Relaxed structures: TiPtGe

A uniaxial stress strained TiPtGe along [110]. Positive strain is tensile. The atoms and the rest of the lattice relaxed, so that the only stress is the imposed one.

TiPtGe (F-43m), relaxed in rSCAN (GPAW):
{"group": "F-43m", "cell": {"a": 5.944}, "sites": [["Ge", "4b", 0, 0, 0.5], ["Pt", "4c", 0.25, 0.25, 0.25], ["Ti", "4a", 0, 0, 0]]}

TiPtGe (F-43m), -0.75% uniaxial strain along [110], relaxed in HSE06 (our DFT code):
{"group": "Imm2", "cell": {"a": 4.162, "b": 4.195, "c": 5.955}, "sites": [["Ge", "2a", 0, 0, 0.499], ["Pt", "2b", 0, 0.5, 0.2501], ["Ti", "2a", 0, 0, 0.0009]]}

TiPtGe (F-43m), -0.75% uniaxial strain along [110], relaxed in PBEsol (ABINIT):
{"group": "Imm2", "cell": {"a": 4.157, "b": 4.19, "c": 5.949}, "sites": [["Ge", "2a", 0, 0, 0.4989], ["Pt", "2b", 0, 0.5, 0.2501], ["Ti", "2a", 0, 0, 0.001]]}

TiPtGe (F-43m), -0.75% uniaxial strain along [110], relaxed in LDA (VASP):
{"group": "Imm2", "cell": {"a": 4.133, "b": 4.166, "c": 5.916}, "sites": [["Ge", "2a", 0, 0, 0.5011], ["Pt", "2b", 0, 0.5, 0.7499], ["Ti", "2a", 0, 0, 0.999]]}

TiPtGe (F-43m), -0.75% uniaxial strain along [110], relaxed in rSCAN (GPAW):
{"group": "Imm2", "cell": {"a": 4.171, "b": 4.204, "c": 5.971}, "sites": [["Ge", "2a", 0, 0, 0.501], ["Pt", "2b", 0, 0.5, 0.7499], ["Ti", "2a", 0, 0, 0.9991]]}

TiPtGe (F-43m), +0.75% uniaxial strain along [110], relaxed in HSE06 (our DFT code):
{"group": "Imm2", "cell": {"a": 4.191, "b": 4.224, "c": 5.905}, "sites": [["Ge", "2a", 0, 0, 0.4991], ["Pt", "2b", 0, 0.5, 0.2501], ["Ti", "2a", 0, 0, 0.0008]]}

TiPtGe (F-43m), +0.75% uniaxial strain along [110], relaxed in PBEsol (ABINIT):
{"group": "Imm2", "cell": {"a": 4.186, "b": 4.22, "c": 5.898}, "sites": [["Ge", "2a", 0, 0, 0.499], ["Pt", "2b", 0, 0.5, 0.2501], ["Ti", "2a", 0, 0, 0.0009]]}

TiPtGe (F-43m), +0.75% uniaxial strain along [110], relaxed in LDA (VASP):
{"group": "Imm2", "cell": {"a": 4.163, "b": 4.196, "c": 5.863}, "sites": [["Ge", "2a", 0, 0, 0.499], ["Pt", "2b", 0, 0.5, 0.2501], ["Ti", "2a", 0, 0, 0.0009]]}

TiPtGe (F-43m), +0.75% uniaxial strain along [110], relaxed in rSCAN (GPAW):
{"group": "Imm2", "cell": {"a": 4.202, "b": 4.235, "c": 5.918}, "sites": [["Ge", "2a", 0, 0, 0.4991], ["Pt", "2b", 0, 0.5, 0.25], ["Ti", "2a", 0, 0, 0.0009]]}

TiPtGe (F-43m), +1.5% uniaxial strain along [110], relaxed in HSE06 (our DFT code):
{"group": "Imm2", "cell": {"a": 4.19, "b": 4.256, "c": 5.882}, "sites": [["Ge", "2a", 0, 0, 0.4983], ["Pt", "2b", 0, 0.5, 0.2502], ["Ti", "2a", 0, 0, 0.0016]]}

TiPtGe (F-43m), +1.5% uniaxial strain along [110], relaxed in PBEsol (ABINIT):
{"group": "Imm2", "cell": {"a": 4.185, "b": 4.251, "c": 5.873}, "sites": [["Ge", "2a", 0, 0, 0.4981], ["Pt", "2b", 0, 0.5, 0.2501], ["Ti", "2a", 0, 0, 0.0017]]}

TiPtGe (F-43m), +1.5% uniaxial strain along [110], relaxed in LDA (VASP):
{"group": "Imm2", "cell": {"a": 4.162, "b": 4.227, "c": 5.838}, "sites": [["Ge", "2a", 0, 0, 0.4981], ["Pt", "2b", 0, 0.5, 0.2502], ["Ti", "2a", 0, 0, 0.0018]]}

TiPtGe (F-43m), +1.5% uniaxial strain along [110], relaxed in rSCAN (GPAW):
{"group": "Imm2", "cell": {"a": 4.2, "b": 4.266, "c": 5.893}, "sites": [["Ge", "2a", 0, 0, 0.4983], ["Pt", "2b", 0, 0.5, 0.2501], ["Ti", "2a", 0, 0, 0.0017]]}

TiPtGe (F-43m), +1.5% uniaxial strain along [110], other dimensions held, relaxed in HSE06 (our DFT code):
{"group": "Imm2", "cell": {"a": 4.193, "b": 4.256, "c": 5.93}, "sites": [["Ge", "2a", 0, 0, 0.4983], ["Pt", "2b", 0, 0.5, 0.2501], ["Ti", "2a", 0, 0, 0.0015]]}

TiPtGe (F-43m), +1.5% uniaxial strain along [110], other dimensions held, relaxed in PBEsol (ABINIT):
{"group": "Imm2", "cell": {"a": 4.188, "b": 4.251, "c": 5.923}, "sites": [["Ge", "2a", 0, 0, 0.4982], ["Pt", "2b", 0, 0.5, 0.2501], ["Ti", "2a", 0, 0, 0.0017]]}

TiPtGe (F-43m), +1.5% uniaxial strain along [110], other dimensions held, relaxed in LDA (VASP):
{"group": "Imm2", "cell": {"a": 4.164, "b": 4.227, "c": 5.889}, "sites": [["Ge", "2a", 0, 0, 0.4981], ["Pt", "2b", 0, 0.5, 0.2501], ["Ti", "2a", 0, 0, 0.0017]]}

TiPtGe (F-43m), +1.5% uniaxial strain along [110], other dimensions held, relaxed in rSCAN (GPAW):
{"group": "Imm2", "cell": {"a": 4.203, "b": 4.266, "c": 5.944}, "sites": [["Ge", "2a", 0, 0, 0.4983], ["Pt", "2b", 0, 0.5, 0.2501], ["Ti", "2a", 0, 0, 0.0016]]}
